CaZn4Se5 (I-4m2)

CaZn4Se5 was modelled from MgZn4O5 (I-4m2; itself made from ZnO by substitution) by replacing O by Se, then replacing Mg by Ca.

HSE06: hybrid DFT (our DFT code), gave the structure
r2SCAN: meta-GGA DFT (our DFT code), relaxed for itself
PBEsol+D3(BJ)+U: plane-wave DFT (VASP; U = 7.5 eV on Zn d), at the HSE06 geometry

Computing times, on virtual CPUs of a shared AMD EPYC server
Method | k-points | One run
HSE06 (our DFT code) | 4×4×4 | 1.8 min on 2 CPUs
r2SCAN (our DFT code) | 6×6×6 | 78 s on 1 CPU
PBEsol+D3(BJ)+U (VASP) | 6×6×6 | not given
r2SCAN+rVV10 (our DFT code) | 6×6×6 | 57 s on 1 CPU
TASK (VASP) | 6×6×6 | not given
TPSSh (VASP) | 4×4×4 | not given
One run is the wall time to compute the 10-atom cell from scratch, at fixed geometry with those k-points, plus any analysis of its bands, orbitals and charges, which differs between methods. Semilocal runs correct the energies, forces and stresses of HSE06 (our DFT code) for a coarse k-mesh, and a single run's time leaves them out.

The HSE06 k-mesh is coarse, which can put its gap about 0.05 eV off.

The crystal is tetragonal (I-4m2). Its primitive cell in POSCAR format:
CaZn4Se5
1.0
0 -4.1139 0
-4.1139 0 0
2.0569 -2.0569 -14.9343
Se Ca Zn
5 1 4
Direct
0.1569 0.3431 0.6862
0.5635 0.9365 0.8731
0.9365 0.5635 0.1269
0.3431 0.1569 0.3138
0.75 0.75 0.5
0.5 0.5 0
0.7034 0.2966 0.5932
0.1103 0.8897 0.7793
0.8897 0.1103 0.2207
0.2966 0.7034 0.4068

Band gap (eV): HSE06 gives 2.35, r2SCAN gives 1.86, PBEsol+D3(BJ)+U gives 1.47
Formation energy (eV/atom): HSE06 gives −1.047, r2SCAN gives −1.039
Volume per atom (Å³): HSE06 gives 25.27, r2SCAN gives 24.86
Harmonic-mean electron mass (m_e): r2SCAN gives 0.158, PBEsol+D3(BJ)+U gives 0.138
Harmonic-mean hole mass (m_e): r2SCAN gives 0.74, PBEsol+D3(BJ)+U gives 0.80
Highest TO phonon at Γ (cm⁻¹): HSE06 gives 285, r2SCAN gives 287

In HSE06 the gap is indirect.

At 0 K, HSE06 finds no imaginary vibration at the zone centre, though PBEsol in our DFT code finds it unstable against strain.